Relaxed structures from a DFT study of Se on O's site in ZnO (P63mc)

They can include metastable forms and reference structures, such as a clean host or a free molecule. Learned potentials proposed many of the starting structures, and made any amorphous part.

A periodic cell (O35SeZn36), relaxed in DD-RSH-CAM:
72
Lattice="9.7064 0 0 4.8532 8.406 0 0 0 10.4233" pbc="T T T"
Zn 4.861 4.676 0.019
Zn 9.712 7.476 0.005
Se 9.708 1.866 1.91
O 3.295 1.865 1.974
O 6.412 1.864 1.975
O 4.856 4.671 1.989
O 8.065 4.721 1.975
O 11.352 4.722 1.975
O 6.505 7.425 1.975
O 12.909 7.422 1.975
O 9.707 7.471 1.992
Zn 4.853 0.924 2.612
Zn 3.233 3.734 2.587
Zn 6.478 3.732 2.587
Zn 4.854 6.546 2.587
Zn 8.096 6.541 2.613
Zn 11.316 6.541 2.613
Zn 1.871 0.79 2.747
Zn 7.835 0.787 2.748
Zn 9.708 4.024 2.745
O 4.858 0.928 4.587
O 3.247 3.743 4.574
O 6.47 3.743 4.574
O 4.858 6.536 4.574
O 8.101 6.545 4.587
O 11.321 6.546 4.587
O 1.675 0.908 4.692
O 8.041 0.907 4.692
O 9.712 3.798 4.691
Zn 9.711 1.871 5.15
Zn 3.28 1.9 5.236
Zn 6.437 1.899 5.236
Zn 4.859 4.675 5.209
Zn 8.051 4.693 5.236
Zn 11.373 4.693 5.236
Zn 6.472 7.429 5.236
Zn 12.952 7.428 5.236
Zn 9.711 7.475 5.234
O 3.271 1.892 7.192
O 6.439 1.892 7.192
O 9.707 1.868 7.167
O 4.856 4.672 7.191
O 8.055 4.69 7.191
O 11.363 4.689 7.191
O 6.471 7.433 7.191
O 12.946 7.432 7.192
O 9.709 7.473 7.206
Zn 1.654 0.915 7.694
Zn 8.055 0.914 7.696
Zn 9.708 3.777 7.694
Zn 4.855 0.931 7.849
Zn 3.249 3.744 7.847
Zn 6.463 3.743 7.847
Zn 4.856 6.527 7.847
Zn 8.094 6.541 7.848
Zn 11.323 6.54 7.849
O 1.677 0.908 9.658
O 8.041 0.907 9.658
O 9.713 3.802 9.657
O 4.859 0.935 9.814
O 3.24 3.739 9.82
O 6.48 3.738 9.82
O 4.859 6.546 9.82
O 8.097 6.543 9.813
O 11.327 6.544 9.814
Zn 9.713 1.873 9.968
Zn 3.225 1.86 10.415
Zn 6.495 1.859 10.416
Zn 8.115 4.665 10.415
Zn 11.311 4.666 10.415
Zn 6.479 7.499 10.415
Zn 12.946 7.499 10.416

A periodic cell (O35SeZn36, charge +1, net moment 1 μB), relaxed in DD-RSH-CAM:
72
Lattice="9.7064 0 0 4.8532 8.406 0 0 0 10.4233" pbc="T T T"
Zn 4.86 4.673 0.007
Se 9.719 1.876 1.869
O 3.223 1.855 1.976
O 6.476 1.863 1.977
O 4.842 4.656 1.984
O 8.06 4.722 1.967
O 11.32 4.682 1.972
O 6.501 7.412 1.968
O 9.723 7.487 1.989
O 12.934 7.452 1.976
Zn 4.844 0.945 2.59
Zn 3.229 3.738 2.6
Zn 6.472 3.755 2.595
Zn 4.865 6.522 2.593
Zn 8.11 6.545 2.602
Zn 11.323 6.524 2.592
Zn 1.886 0.715 2.794
Zn 7.75 0.718 2.828
Zn 9.67 4.062 2.778
O 4.867 0.94 4.558
O 3.246 3.743 4.571
O 6.474 3.746 4.569
O 4.863 6.535 4.569
O 8.109 6.552 4.573
O 11.333 6.552 4.562
O 1.665 0.911 4.696
O 8.06 0.916 4.697
O 9.711 3.79 4.691
Zn 3.287 1.903 5.239
Zn 9.721 1.879 5.204
Zn 4.859 4.673 5.215
Zn 8.047 4.703 5.243
Zn 11.376 4.7 5.237
Zn 6.476 7.417 5.249
Zn 9.721 7.484 5.223
Zn 6.434 1.913 5.251
Zn 12.962 7.415 5.254
O 3.277 1.891 7.19
O 6.443 1.893 7.198
O 9.712 1.871 7.208
O 4.857 4.672 7.189
O 8.056 4.695 7.191
O 11.366 4.696 7.187
O 6.476 7.431 7.195
O 12.95 7.435 7.2
O 9.716 7.479 7.194
Zn 1.674 0.905 7.694
Zn 8.047 0.908 7.702
Zn 9.71 3.801 7.69
Zn 4.858 0.93 7.846
Zn 3.251 3.746 7.838
Zn 6.463 3.75 7.843
Zn 4.861 6.523 7.845
Zn 8.105 6.546 7.841
Zn 11.322 6.544 7.845
O 1.677 0.909 9.666
O 8.052 0.913 9.678
O 9.714 3.806 9.66
O 4.864 0.942 9.821
O 3.239 3.738 9.815
O 6.481 3.741 9.818
O 4.862 6.544 9.819
O 8.104 6.549 9.809
O 11.334 6.547 9.817
Zn 9.721 1.881 9.862
Zn 3.228 1.864 10.389
Zn 6.496 1.869 10.388
Zn 8.112 4.675 10.4
Zn 11.316 4.67 10.393
Zn 6.484 7.49 10.401
Zn 9.716 7.478 10.42
Zn 12.953 7.492 10.395
